Relaxed structures: Na4HgP2

One point defect at a time was put into Na4HgP2: Na vacancy (10-fold site); P interstitial. The perfect cell has 28 atoms. Its lattice was held, and the atoms relaxed.

A neutral Na vacancy (10-fold site) in Na4HgP2 (R-3m), 28-atom cell, spin-polarized, relaxed in r2SCAN (VASP):
{"group": "R3m", "cell": {"a": 9.932, "c": 25.523}, "sites": [["Hg", "3a", 0, 0, 0.0039], ["Hg", "9b", 0.1668, 0.3336, 0.3311], ["Na", "3a", 0, 0, 0.2063], ["Na", "3a", 0, 0, 0.3952], ["Na", "3a", 0, 0, 0.5923], ["Na", "9b", 0.0009, 0.5004, 0.6008], ["Na", "9b", 0.0303, 0.5151, 0.4132], ["Na", "9b", 0.1678, 0.3356, 0.1247], ["Na", "9b", 0.1745, 0.3489, 0.5358], ["P", "3a", 0, 0, 0.097], ["P", "3a", 0, 0, 0.9104], ["P", "9b", 0.0148, 0.5074, 0.0908], ["P", "9b", 0.1669, 0.3338, 0.2376]]}

A neutral Na vacancy (10-fold site) in Na4HgP2 (R-3m), 28-atom cell, spin-polarized, relaxed in PBEsol (VASP) (doubtful):
{"group": "R3m", "cell": {"a": 9.94, "c": 25.392}, "sites": [["Hg", "3a", 0, 0, 0.996], ["Hg", "9b", 0.1668, 0.3336, 0.3356], ["Na", "3a", 0, 0, 0.4078], ["Na", "3a", 0, 0, 0.6044], ["Na", "3a", 0, 0, 0.7924], ["Na", "9b", 0.0149, 0.5074, 0.7971], ["Na", "9b", 0.1668, 0.3336, 0.5435], ["Na", "9b", 0.1678, 0.3357, 0.7322], ["Na", "9b", 0.1851, 0.3702, 0.9199], ["P", "3a", 0, 0, 0.0899], ["P", "3a", 0, 0, 0.9028], ["P", "9b", 0.0006, 0.5003, 0.096], ["P", "9b", 0.1745, 0.3491, 0.2423]]}

A neutral P interstitial in Na4HgP2 (R-3m), 28-atom cell, spin-polarized, relaxed in r2SCAN (VASP):
29
Lattice="-4.9659 -8.6013 0 4.9659 -8.6013 0 0 5.7342 8.5075" pbc="T T T"
Hg -4.912 -8.63 0.038
Hg 0.415 -11.686 0.369
Na 0.25 -5.863 1.608
Na 0.058 -14.441 1.679
Na -2.352 -10.103 1.724
Na 2.605 -9.994 1.725
P -2.394 -4.317 1.941
P 0.131 -8.608 2.424
P 2.575 -4.389 2.423
P 0.121 -0.054 2.424
Na -2.357 -7.203 3.154
Na 0.106 -2.944 3.183
Na -0.005 -11.438 3.313
Na 2.584 -7.207 3.397
Na -2.579 -4.281 5.193
Na -0.028 0.011 5.35
Na -0.006 -8.673 5.35
Na 2.543 -4.263 5.352
P -2.53 -7.178 6.056
Na -0.107 -5.679 6.129
P -0.019 -2.835 6.054
P 0.006 -11.485 6.157
P 2.421 -7.133 6.5
Na 2.446 -1.416 6.766
Na -2.44 -1.486 6.927
Na 0.034 2.812 6.99
P -1.687 0.859 8.422
Hg -2.391 -7.186 8.481
Hg 0.061 -2.915 8.481

A neutral P interstitial in Na4HgP2 (R-3m), 28-atom cell, spin-polarized, relaxed in PBEsol (VASP):
29
Lattice="-4.9702 -8.6087 0 4.9702 -8.6087 0 0 5.7391 8.464" pbc="T T T"
Hg -4.92 -8.631 0.059
Hg 0.469 -11.729 0.332
Na 0.298 -5.891 1.539
Na 0.044 -14.455 1.709
Na -2.349 -10.107 1.72
Na 2.605 -9.985 1.733
P -2.424 -4.301 1.932
P 0.133 -8.628 2.403
P 2.585 -4.388 2.405
P 0.13 -0.056 2.439
Na -2.336 -7.188 3.117
Na 0.102 -2.965 3.132
Na -0.012 -11.461 3.293
Na 2.581 -7.212 3.386
Na -2.607 -4.266 5.183
Na -0.015 -8.69 5.335
Na 2.543 -4.261 5.341
Na -0.036 0.014 5.345
P -2.542 -7.176 6.017
Na -0.121 -5.676 6.04
P -0.03 -2.834 6.012
P -0.01 -11.489 6.141
P 2.401 -7.126 6.471
Na 2.434 -1.41 6.732
Na -2.45 -1.497 6.917
Na 0.032 2.825 6.984
Hg -2.327 -7.156 8.427
Hg 0.061 -2.991 8.426
P -1.696 0.86 8.387
